Relaxed structures: PdSe2

One point defect at a time was put into PdSe2: Pd-on-Se antisite; Pd vacancy. The perfect cell has 27 atoms. Its lattice was held, and the atoms relaxed.

A neutral Pd-on-Se antisite in PdSe2 (P-3m1), 27-atom cell, relaxed in r2SCAN+rVV10:
{"group": "R3m", "cell": {"a": 11.25, "c": 14.703}, "sites": [["Pd", "3a", 0, 0, 0.7751], ["Pd", "9b", 0.1102, 0.5551, 0.8918], ["Pd", "9b", 0.1105, 0.221, 0.8866], ["Pd", "9b", 0.1107, 0.5554, 0.2226], ["Se", "3a", 0, 0, 0.1355], ["Se", "3a", 0, 0, 0.4652], ["Se", "9b", 0.2076, 0.1038, 0.6504], ["Se", "9b", 0.2149, 0.1075, 0.9715], ["Se", "9b", 0.2193, 0.1097, 0.313], ["Se", "18c", 0, 0.3341, 0.8027]]}

A neutral Pd-on-Se antisite in PdSe2 (P-3m1), 27-atom cell, relaxed in rVV10:
{"group": "R3m", "cell": {"a": 11.497, "c": 14.898}, "sites": [["Pd", "3a", 0, 0, 0.774], ["Pd", "9b", 0.1104, 0.2208, 0.8871], ["Pd", "9b", 0.1106, 0.5553, 0.2227], ["Pd", "9b", 0.1107, 0.5554, 0.8913], ["Se", "3a", 0, 0, 0.1323], ["Se", "3a", 0, 0, 0.4635], ["Se", "9b", 0.2072, 0.1036, 0.651], ["Se", "9b", 0.2147, 0.1073, 0.973], ["Se", "9b", 0.2184, 0.1092, 0.3135], ["Se", "18c", 0.0001, 0.3339, 0.8025]]}

A neutral Pd vacancy in PdSe2 (P-3m1), 27-atom cell, relaxed in r2SCAN+rVV10:
{"group": "R-3m", "cell": {"a": 11.25, "c": 14.703}, "sites": [["Pd", "6c", 0, 0, 0.3371], ["Pd", "18f", 0, 0.3327, 0], ["Se", "18h", 0.1046, 0.5523, 0.7557], ["Se", "18h", 0.1063, 0.5532, 0.0916], ["Se", "18h", 0.1105, 0.221, 0.7526]]}

A neutral Pd vacancy in PdSe2 (P-3m1), 27-atom cell, relaxed in rVV10:
{"group": "R-3m", "cell": {"a": 11.497, "c": 14.898}, "sites": [["Pd", "6c", 0, 0, 0.3365], ["Pd", "18f", 0, 0.3322, 0], ["Se", "18h", 0.1053, 0.5526, 0.7565], ["Se", "18h", 0.1059, 0.553, 0.0919], ["Se", "18h", 0.1106, 0.2212, 0.7538]]}
